FeCo4Ga3 (P4/mmm)

The starting structure is a calculated one from the Alexandria database (agm005947250).

Method
The geometry is from PBEsol (VASP, 500 eV cutoff) under symmetry constraints. Single-point runs followed with r2SCAN (GPAW) and LDA (GPAW). Values from the machine-learned potential PET-OMat-S follow a separate relaxation.

Computing times, on virtual CPUs of a shared Intel Xeon server
Method | k-points | One run
PBEsol (VASP) | 13×13×3 | not given
LDA (GPAW) | 13×13×3 | 7.8 min on 2 CPUs
r2SCAN (GPAW) | 13×13×3 | 6.8 min on 8 CPUs
PET-OMat-S | n/a | under 1 s on 1 CPU
PBEsol+DMFT (w2dynamics) | 16×16×4 | not given
One run is the wall time to compute the 8-atom cell from scratch, at fixed geometry with those k-points, plus any analysis of its bands, orbitals and charges, which differs between methods. DMFT's k-points and times are for primitive cells, which can have fewer atoms, and one run covers its bands and all the iterations of its loop.

The density of states is a broadened average over interpolated bands, and can be 20% or more from the value at the Fermi level itself. Bulk FeCo4Ga3 was computed with parallel spins. At its relaxed geometry under PBEsol, the lower of two antiparallel starts ends within 15 meV per magnetic atom, so the true order is left open.

Structure
Tetragonal, P4/mmm (No. 123), with a = 2.839 Å, c = 11.289 Å
Fe 1a (0, 0, 0)
Co 2h (1/2, 1/2, 0.1192), 2h (1/2, 1/2, 0.3741)
Ga 1b (0, 0, 1/2), 2g (0, 0, 0.2465)

Stability
At 0 K, PET-OMat-S finds no imaginary vibration in a supercell of 32 atoms.

Properties
Property | Method and value
Formation energy (eV/atom) | PBEsol gives −0.266, PET-OMat-S gives −0.221
Spin moment per atom (μB) | PBEsol gives 0.66, r2SCAN gives 0.71, LDA gives 0.64
Volume per atom (Å³) | PBEsol gives 11.37, PET-OMat-S gives 11.89
Bulk modulus (GPa) | PET-OMat-S gives 173
Density of states at E_F (states/eV per atom) | PBEsol gives 0.54, r2SCAN gives 0.29, LDA gives 0.62

It has no band gap in PBEsol, and the states at the Fermi level are mainly Co d. Dynamical mean-field theory (PBEsol+DMFT in w2dynamics; U = 7.3 eV and J = 0.88 eV on Co d; U = 6.6 eV and J = 0.82 eV on Fe d) describes the paramagnet at 600 K. Such results depend on U and J. The paramagnet is a bad metal, in which d electrons of Fe scatter too strongly to form quasiparticles, so it has no mass enhancement. It has unscreened d moments of up to 2.5 μB.